Relaxed structures: InGa3P3Sb

In InGa3P3Sb, one Sb atom in 4 was replaced by Ge, As or Sn. All runs used one cell of 32 atoms, in which the atoms and the lattice relaxed.

InGa3P3Sb (Pmm2), relaxed in r2SCANh:
{"group": "Pmm2", "cell": {"a": 4.012, "b": 8.147, "c": 5.695}, "sites": [["Ga", "1a", 0, 0, 0.9905], ["Ga", "2h", 0.5, 0.2222, 0.4889], ["In", "1b", 0, 0.5, 0.0426], ["P", "1c", 0.5, 0, 0.7563], ["P", "2g", 0, 0.2248, 0.2573], ["Sb", "1d", 0.5, 0.5, 0.7183]]}

InGa3P3Sb (Pmm2), relaxed in HSE06:
{"group": "Pmm2", "cell": {"a": 4.026, "b": 8.169, "c": 5.713}, "sites": [["Ga", "1a", 0, 0, 0.9905], ["Ga", "2h", 0.5, 0.2224, 0.4888], ["In", "1b", 0, 0.5, 0.0424], ["P", "1c", 0.5, 0, 0.7561], ["P", "2g", 0, 0.2253, 0.2571], ["Sb", "1d", 0.5, 0.5, 0.7192]]}

Ge substituting for Sb in InGa3P3Sb (Pmm2), 1 in 4, relaxed in r2SCAN:
{"group": "Fmm2", "cell": {"a": 15.74, "b": 16.282, "c": 11.491}, "sites": [["Ga", "8c", 0, 0.1318, 0.6234], ["Ga", "8c", 0, 0.1412, 0.1301], ["Ga", "16e", 0.1245, 0.25, 0.8791], ["Ga", "16e", 0.25, 0.1392, 0.1312], ["Ge", "4a", 0, 0, 0.5227], ["In", "8d", 0.1136, 0, 0.3575], ["In", "8d", 0.1268, 0, 0.8499], ["P", "8b", 0.25, 0.25, 0.4974], ["P", "8c", 0, 0.248, 0.4975], ["P", "16e", 0.1241, 0.1378, 0.7458], ["P", "16e", 0.1245, 0.1369, 0.2477], ["Sb", "4a", 0, 0, 0.0174], ["Sb", "8d", 0.2467, 0, 0.5167]]}

Ge substituting for Sb in InGa3P3Sb (Pmm2), 1 in 4, relaxed in PBEsol:
{"group": "Fmm2", "cell": {"a": 15.665, "b": 16.228, "c": 11.46}, "sites": [["Ga", "8c", 0, 0.1322, 0.6236], ["Ga", "8c", 0, 0.1414, 0.1301], ["Ga", "16e", 0.1246, 0.25, 0.8793], ["Ga", "16e", 0.25, 0.1392, 0.6311], ["Ge", "4a", 0, 0, 0.5234], ["In", "8d", 0.1131, 0, 0.3567], ["In", "8d", 0.1268, 0, 0.8496], ["P", "8b", 0.25, 0.25, 0.4974], ["P", "8c", 0, 0.248, 0.4974], ["P", "16e", 0.124, 0.1379, 0.7459], ["P", "16e", 0.1246, 0.1369, 0.2478], ["Sb", "4a", 0, 0, 0.0179], ["Sb", "8d", 0.2463, 0, 0.5165]]}

Ge substituting for Sb in InGa3P3Sb (Pmm2), 1 in 4, relaxed in HSE06:
{"group": "Fmm2", "cell": {"a": 15.758, "b": 16.3, "c": 11.512}, "sites": [["Ga", "8c", 0, 0.1319, 0.6237], ["Ga", "8c", 0, 0.1409, 0.13], ["Ga", "16e", 0.1245, 0.25, 0.8791], ["Ga", "16e", 0.25, 0.1389, 0.6311], ["Ge", "4a", 0, 0, 0.5223], ["In", "8d", 0.1138, 0, 0.3569], ["In", "8d", 0.1269, 0, 0.8503], ["P", "8b", 0.25, 0.25, 0.4976], ["P", "8c", 0, 0.2481, 0.4977], ["P", "16e", 0.1242, 0.1375, 0.7461], ["P", "16e", 0.1245, 0.1367, 0.2477], ["Sb", "4a", 0, 0, 0.017], ["Sb", "8d", 0.2464, 0, 0.5162]]}

As substituting for Sb in InGa3P3Sb (Pmm2), 1 in 4, relaxed in r2SCAN:
{"group": "Fmm2", "cell": {"a": 16.01, "b": 16.226, "c": 11.371}, "sites": [["As", "4a", 0, 0, 0.5162], ["Ga", "8c", 0, 0.1325, 0.6248], ["Ga", "8c", 0, 0.1402, 0.1307], ["Ga", "16e", 0.1243, 0.2496, 0.8788], ["Ga", "16e", 0.2495, 0.1387, 0.1314], ["In", "8d", 0.1194, 0, 0.3613], ["In", "8d", 0.1261, 0, 0.8534], ["P", "8b", 0.25, 0.25, 0.4965], ["P", "8c", 0, 0.248, 0.4966], ["P", "16e", 0.1241, 0.1367, 0.2479], ["P", "16e", 0.1243, 0.1368, 0.7442], ["Sb", "4a", 0, 0, 0.0156], ["Sb", "8d", 0.2488, 0, 0.5163]]}

As substituting for Sb in InGa3P3Sb (Pmm2), 1 in 4, relaxed in PBEsol:
{"group": "Fmm2", "cell": {"a": 15.946, "b": 16.171, "c": 11.339}, "sites": [["As", "4a", 0, 0, 0.516], ["Ga", "8c", 0, 0.1326, 0.6248], ["Ga", "8c", 0, 0.1404, 0.1309], ["Ga", "16e", 0.1243, 0.2496, 0.8791], ["Ga", "16e", 0.2494, 0.1389, 0.1316], ["In", "8d", 0.1195, 0, 0.3609], ["In", "8d", 0.126, 0, 0.8528], ["P", "8b", 0.25, 0.25, 0.4963], ["P", "8c", 0, 0.248, 0.4965], ["P", "16e", 0.1241, 0.1367, 0.248], ["P", "16e", 0.1243, 0.1368, 0.7442], ["Sb", "4a", 0, 0, 0.0158], ["Sb", "8d", 0.249, 0, 0.5165]]}

As substituting for Sb in InGa3P3Sb (Pmm2), 1 in 4, relaxed in r2SCANh:
{"group": "Fmm2", "cell": {"a": 15.982, "b": 16.193, "c": 11.35}, "sites": [["As", "4a", 0, 0, 0.516], ["Ga", "8c", 0, 0.1324, 0.6248], ["Ga", "8c", 0, 0.14, 0.1307], ["Ga", "16e", 0.1243, 0.2496, 0.8788], ["Ga", "16e", 0.2495, 0.1385, 0.1314], ["In", "8d", 0.1194, 0, 0.3614], ["In", "8d", 0.1261, 0, 0.8535], ["P", "8b", 0.25, 0.25, 0.4966], ["P", "8c", 0, 0.248, 0.4966], ["P", "16e", 0.1241, 0.1366, 0.2479], ["P", "16e", 0.1243, 0.1366, 0.7442], ["Sb", "4a", 0, 0, 0.0154], ["Sb", "8d", 0.2488, 0, 0.5161]]}

As substituting for Sb in InGa3P3Sb (Pmm2), 1 in 4, relaxed in HSE06:
{"group": "Fmm2", "cell": {"a": 16.037, "b": 16.241, "c": 11.386}, "sites": [["As", "4a", 0, 0, 0.5153], ["Ga", "8c", 0, 0.1323, 0.6248], ["Ga", "8c", 0, 0.1399, 0.1308], ["Ga", "16e", 0.1244, 0.2496, 0.8788], ["Ga", "16e", 0.2495, 0.1384, 0.1314], ["In", "8d", 0.1195, 0, 0.3613], ["In", "8d", 0.1261, 0, 0.8537], ["P", "8b", 0.25, 0.25, 0.4966], ["P", "8c", 0, 0.2481, 0.4968], ["P", "16e", 0.1241, 0.1364, 0.248], ["P", "16e", 0.1243, 0.1364, 0.7443], ["Sb", "4a", 0, 0, 0.015], ["Sb", "8d", 0.2488, 0, 0.5157]]}

Sn substituting for Sb in InGa3P3Sb (Pmm2), 1 in 4, relaxed in r2SCAN:
{"group": "Fmm2", "cell": {"a": 15.778, "b": 16.386, "c": 11.541}, "sites": [["Ga", "8c", 0, 0.1386, 0.6299], ["Ga", "8c", 0, 0.1402, 0.129], ["Ga", "16e", 0.1252, 0.2496, 0.38], ["Ga", "16e", 0.2493, 0.1394, 0.6304], ["In", "8d", 0.1173, 0, 0.3482], ["In", "8d", 0.127, 0, 0.8516], ["P", "8b", 0.25, 0.25, 0.4979], ["P", "8c", 0, 0.2497, 0.4975], ["P", "16e", 0.125, 0.1386, 0.7484], ["P", "16e", 0.1252, 0.1381, 0.2457], ["Sb", "4a", 0, 0, 0.0171], ["Sb", "8d", 0.2449, 0, 0.5162], ["Sn", "4a", 0, 0, 0.5245]]}

Sn substituting for Sb in InGa3P3Sb (Pmm2), 1 in 4, relaxed in PBEsol:
{"group": "Fmm2", "cell": {"a": 15.682, "b": 16.344, "c": 11.513}, "sites": [["Ga", "8c", 0, 0.1393, 0.6304], ["Ga", "8c", 0, 0.1405, 0.1287], ["Ga", "16e", 0.1253, 0.2495, 0.3801], ["Ga", "16e", 0.2492, 0.1394, 0.6302], ["In", "8d", 0.1156, 0, 0.3465], ["In", "8d", 0.1273, 0, 0.8515], ["P", "8b", 0.25, 0.25, 0.4981], ["P", "8c", 0, 0.2496, 0.4972], ["P", "16e", 0.125, 0.1386, 0.7488], ["P", "16e", 0.1252, 0.1382, 0.2457], ["Sb", "4a", 0, 0, 0.0178], ["Sb", "8d", 0.2434, 0, 0.5159], ["Sn", "4a", 0, 0, 0.5267]]}

Sn substituting for Sb in InGa3P3Sb (Pmm2), 1 in 4, relaxed in HSE06:
{"group": "Fmm2", "cell": {"a": 15.795, "b": 16.401, "c": 11.56}, "sites": [["Ga", "8c", 0, 0.1385, 0.6301], ["Ga", "8c", 0, 0.1399, 0.1289], ["Ga", "16e", 0.1252, 0.2496, 0.38], ["Ga", "16e", 0.2492, 0.1392, 0.6303], ["In", "8d", 0.1172, 0, 0.3477], ["In", "8d", 0.1271, 0, 0.8519], ["P", "8b", 0.25, 0.25, 0.4981], ["P", "8c", 0, 0.2497, 0.4977], ["P", "16e", 0.1251, 0.1382, 0.7487], ["P", "16e", 0.1252, 0.1378, 0.2457], ["Sb", "4a", 0, 0, 0.0166], ["Sb", "8d", 0.2445, 0, 0.5157], ["Sn", "4a", 0, 0, 0.5244]]}
